Relaxed structures: MoReS4

In a sheet of MoReS4, every S atom was replaced by Se or Te. Each began in the structure of MoReS4, and the atoms and the in-plane lattice relaxed within its symmetry.

A sheet of MoReTe4, unstable to distortion according to a learned potential, relaxed in PBE (VASP):
6
Lattice="3.4124 0 0 0 6.2854 0 0 0 16.7668" pbc="T T F"
Te 1.706 5.245 6.364
Te 0 2.153 6.786
Re 1.706 0.696 8.383
Mo 0 4.515 8.383
Te 0 2.153 9.981
Te 1.706 5.245 10.403

A sheet of MoReSe4, held on the lattice of MoReS4, relaxed in PBE (VASP):
6
Lattice="3.1431 0 0 0 5.5626 0 0 0 16.3003" pbc="T T F"
Se 1.572 4.644 6.304
Se 0 1.886 6.514
Re 1.572 0.77 8.15
Mo 0 3.876 8.15
Se 0 1.886 9.786
Se 1.572 4.644 9.996
